Monoclinic In2Se2BrI from first principles

In2Se2BrI was modelled from Al2Te2BrI (Cm) by replacing Al by In, then replacing Te by Se.

We optimised the atoms and lattice with plane-wave HSE06+D3 in VASP, keeping the symmetry. We then ran LDA+SOC (VASP) on the result. For comparison we relaxed it with r2SCAN+D3(BJ) (our DFT code).

Computing times, on virtual CPUs of a shared AMD EPYC server
Method | k-points | One run
HSE06+D3 (VASP) | 3×2×3 | not given
r2SCAN+D3(BJ) (our DFT code) | 5×4×5 | 73 s on 1 CPU
LDA+SOC (VASP) | 5×4×5 | not given
r2SCAN+D4 (VASP) | 5×4×5 | not given
SCAN+rVV10 (VASP) | 5×4×5 | not given
RS-DDH (VASP) | 3×2×3 | not given
One run is the wall time to compute the 6-atom cell from scratch, at fixed geometry with those k-points, plus any analysis of its bands, orbitals and charges, which differs between methods. One run of RS-DDH (VASP) leaves out the run for its permittivity. Semilocal runs correct the energies, forces and stresses of HSE06+D3 (VASP) for a coarse k-mesh, and a single run's time leaves them out.

The formation energy's elemental references include the Br2 molecule and the I2 molecule. HSE06+D3 (VASP): In tests on layered crystals, this functional mostly had a layer's own lattice within 1%, but put the layers 2 to 3% too far apart. The HSE06+D3 k-mesh is coarse, which can put its gap about 0.1 eV off.

{"space_group": "Cm (No. 8)", "abc_angstrom": [15.36, 4.155, 7.372], "angles": [90, 117.59, 90], "sites": [["In", "2a", 0.9941, 0, 0.0068], ["In", "2a", 0.6551, 0, 0.4158], ["Br", "2a", 0.9348, 0, 0.6315], ["Se", "2a", 0.4601, 0, 0.182], ["Se", "2a", 0.1899, 0, 0.241], ["I", "2a", 0.7151, 0, 0.8177]]}

Property | Method and value
Band gap (eV) | HSE06+D3 gives 2.33, r2SCAN+D3(BJ) gives 1.72, LDA+SOC gives 0.97
Formation energy (eV/atom) | r2SCAN+D3(BJ) gives −0.836
Volume per atom (Å³) | HSE06+D3 gives 34.74, r2SCAN+D3(BJ) gives 33.07
Harmonic-mean electron mass (m_e) | r2SCAN+D3(BJ) gives 0.212

In HSE06+D3 the gap is direct; the valence edge is mainly I p; the conduction edge is mainly In s and Se p.

At 0 K, HSE06+D3 finds no imaginary vibration at the zone centre.